Relaxed structures: CrMoN2

A uniaxial stress strained CrMoN2 along [1-100]. Positive strain is tensile. The atoms and the rest of the lattice relaxed, so that the only stress is the imposed one.

CrMoN2 (P3m1), relaxed in PBE (VASP):
{"group": "P3m1", "cell": {"a": 5.616, "c": 5.401}, "sites": [["Cr", "1a", 0, 0, 0.4808], ["Cr", "3d", 0.0311, 0.5155, 0.9958], ["Mo", "1a", 0, 0, 0.9864], ["Mo", "3d", 0.509, 0.018, 0.4931], ["N", "1b", "1/3", "2/3", 0.7453], ["N", "1c", "2/3", "1/3", 0.2058], ["N", "3d", 0.1687, 0.3374, 0.2394], ["N", "3d", 0.3307, 0.1654, 0.7503]]}

CrMoN2 (P3m1), relaxed in TPSS (VASP):
{"group": "P3m1", "cell": {"a": 5.598, "c": 5.417}, "sites": [["Cr", "1b", "1/3", "2/3", 0.4839], ["Cr", "3d", 0.3631, 0.1816, 0.9947], ["Mo", "1b", "1/3", "2/3", 0.9882], ["Mo", "3d", 0.3166, 0.1583, 0.4923], ["N", "1a", 0, 0, 0.2047], ["N", "1c", "2/3", "1/3", 0.745], ["N", "3d", 0.1675, 0.3349, 0.7511], ["N", "3d", 0.5019, 0.0038, 0.2393]]}

CrMoN2 (P3m1), -1% uniaxial strain along [1-100], relaxed in PBE (VASP):
{"group": "Cm", "cell": {"a": 9.63, "b": 5.634, "c": 5.41, "beta": 90.06}, "sites": [["Cr", "2a", 0.4851, 0, 0.9967], ["Cr", "2a", 0.4958, 0.5, 0.4812], ["Cr", "4b", 0.2543, 0.2249, 0.9947], ["Mo", "2a", 0.0058, 0, 0.9866], ["Mo", "2a", 0.008, 0.5, 0.4935], ["Mo", "4b", 0.2483, 0.2652, 0.4924], ["N", "2a", 0.1666, 0.5, 0.2065], ["N", "2a", 0.1695, 0, 0.2446], ["N", "2a", 0.3325, 0, 0.7457], ["N", "2a", 0.3346, 0.5, 0.7543], ["N", "4b", 0.0824, 0.2493, 0.7488], ["N", "4b", 0.416, 0.2479, 0.2365]]}

CrMoN2 (P3m1), -1% uniaxial strain along [1-100], relaxed in TPSS (VASP):
{"group": "Cm", "cell": {"a": 9.598, "b": 5.616, "c": 5.427, "beta": 90.06}, "sites": [["Cr", "2a", 0.4857, 0, 0.9956], ["Cr", "2a", 0.4961, 0.5, 0.484], ["Cr", "4b", 0.2537, 0.2256, 0.9938], ["Mo", "2a", 0.0061, 0, 0.9881], ["Mo", "2a", 0.0073, 0.5, 0.4925], ["Mo", "4b", 0.2488, 0.2644, 0.4919], ["N", "2a", 0.1666, 0.5, 0.2059], ["N", "2a", 0.1696, 0, 0.2452], ["N", "2a", 0.3323, 0, 0.7458], ["N", "2a", 0.334, 0.5, 0.7559], ["N", "4b", 0.0825, 0.2501, 0.749], ["N", "4b", 0.4161, 0.2483, 0.2359]]}

CrMoN2 (P3m1), -2% uniaxial strain along [1-100], relaxed in PBE (VASP):
{"group": "Cm", "cell": {"a": 9.533, "b": 5.647, "c": 5.421, "beta": 90.07}, "sites": [["Cr", "2a", 0.4862, 0, 0.9973], ["Cr", "2a", 0.4954, 0.5, 0.4817], ["Cr", "4b", 0.2531, 0.2248, 0.9943], ["Mo", "2a", 0.0067, 0.5, 0.4941], ["Mo", "2a", 0.0068, 0, 0.9868], ["Mo", "4b", 0.2493, 0.2651, 0.492], ["N", "2a", 0.167, 0.5, 0.2074], ["N", "2a", 0.1701, 0, 0.2461], ["N", "2a", 0.3317, 0, 0.7464], ["N", "2a", 0.3339, 0.5, 0.7552], ["N", "4b", 0.082, 0.2499, 0.7482], ["N", "4b", 0.4167, 0.2481, 0.2349]]}

CrMoN2 (P3m1), -2% uniaxial strain along [1-100], relaxed in TPSS (VASP):
{"group": "Cm", "cell": {"a": 9.502, "b": 5.629, "c": 5.44, "beta": 90.07}, "sites": [["Cr", "2a", 0.4868, 0, 0.9957], ["Cr", "2a", 0.4966, 0.5, 0.4842], ["Cr", "4b", 0.2532, 0.2257, 0.9938], ["Mo", "2a", 0.006, 0, 0.9881], ["Mo", "2a", 0.0061, 0.5, 0.4927], ["Mo", "4b", 0.2491, 0.264, 0.4917], ["N", "2a", 0.1672, 0.5, 0.2065], ["N", "2a", 0.1704, 0, 0.2455], ["N", "2a", 0.3314, 0, 0.7464], ["N", "2a", 0.3332, 0.5, 0.7558], ["N", "4b", 0.0819, 0.2505, 0.7489], ["N", "4b", 0.4169, 0.2484, 0.2351]]}

CrMoN2 (P3m1), -3% uniaxial strain along [1-100], relaxed in PBE (VASP):
{"group": "Cm", "cell": {"a": 9.436, "b": 5.659, "c": 5.435, "beta": 90.09}, "sites": [["Cr", "2a", 0.4872, 0, 0.9973], ["Cr", "2a", 0.497, 0.5, 0.4808], ["Cr", "4b", 0.253, 0.2251, 0.9945], ["Mo", "2a", 0.0055, 0, 0.9863], ["Mo", "2a", 0.0056, 0.5, 0.4943], ["Mo", "4b", 0.249, 0.2644, 0.492], ["N", "2a", 0.1676, 0.5, 0.2078], ["N", "2a", 0.1708, 0, 0.2454], ["N", "2a", 0.3309, 0, 0.747], ["N", "2a", 0.3332, 0.5, 0.7541], ["N", "4b", 0.0815, 0.2502, 0.749], ["N", "4b", 0.4175, 0.2482, 0.2351]]}

CrMoN2 (P3m1), -3% uniaxial strain along [1-100], relaxed in TPSS (VASP):
{"group": "Cm", "cell": {"a": 9.405, "b": 5.642, "c": 5.453, "beta": 90.09}, "sites": [["Cr", "2a", 0.4878, 0, 0.9956], ["Cr", "2a", 0.4974, 0.5, 0.484], ["Cr", "4b", 0.2529, 0.2259, 0.9938], ["Mo", "2a", 0.0051, 0.5, 0.4928], ["Mo", "2a", 0.0052, 0, 0.9879], ["Mo", "4b", 0.2492, 0.2635, 0.4917], ["N", "2a", 0.168, 0.5, 0.2071], ["N", "2a", 0.1711, 0, 0.2454], ["N", "2a", 0.3306, 0, 0.7469], ["N", "2a", 0.3323, 0.5, 0.7553], ["N", "4b", 0.0814, 0.2506, 0.7491], ["N", "4b", 0.4178, 0.2485, 0.2349]]}

CrMoN2 (P3m1), -3% uniaxial strain along [1-100], other dimensions held, relaxed in PBE (VASP):
{"group": "Cm", "cell": {"a": 9.436, "b": 5.616, "c": 5.401, "beta": 90.0}, "sites": [["Cr", "2a", 0.4873, 0, 0.9963], ["Cr", "2a", 0.4966, 0.5, 0.4824], ["Cr", "4b", 0.253, 0.2261, 0.9941], ["Mo", "2a", 0.0057, 0.5, 0.4936], ["Mo", "2a", 0.0058, 0, 0.9874], ["Mo", "4b", 0.2492, 0.2638, 0.4919], ["N", "2a", 0.1674, 0.5, 0.207], ["N", "2a", 0.1704, 0, 0.2456], ["N", "2a", 0.3312, 0, 0.7466], ["N", "2a", 0.3331, 0.5, 0.7555], ["N", "4b", 0.0818, 0.2504, 0.7488], ["N", "4b", 0.4172, 0.2482, 0.2349]]}

CrMoN2 (P3m1), -3% uniaxial strain along [1-100], other dimensions held, relaxed in TPSS (VASP):
{"group": "Cm", "cell": {"a": 9.405, "b": 5.598, "c": 5.418, "beta": 90.0}, "sites": [["Cr", "2a", 0.4878, 0, 0.9948], ["Cr", "2a", 0.4975, 0.5, 0.4848], ["Cr", "4b", 0.2531, 0.227, 0.9936], ["Mo", "2a", 0.0049, 0, 0.9886], ["Mo", "2a", 0.0052, 0.5, 0.4923], ["Mo", "4b", 0.2491, 0.2627, 0.4917], ["N", "2a", 0.1678, 0.5, 0.2064], ["N", "2a", 0.1705, 0, 0.2449], ["N", "2a", 0.3311, 0, 0.7467], ["N", "2a", 0.3324, 0.5, 0.7558], ["N", "4b", 0.0817, 0.2508, 0.7494], ["N", "4b", 0.4175, 0.2484, 0.2352]]}
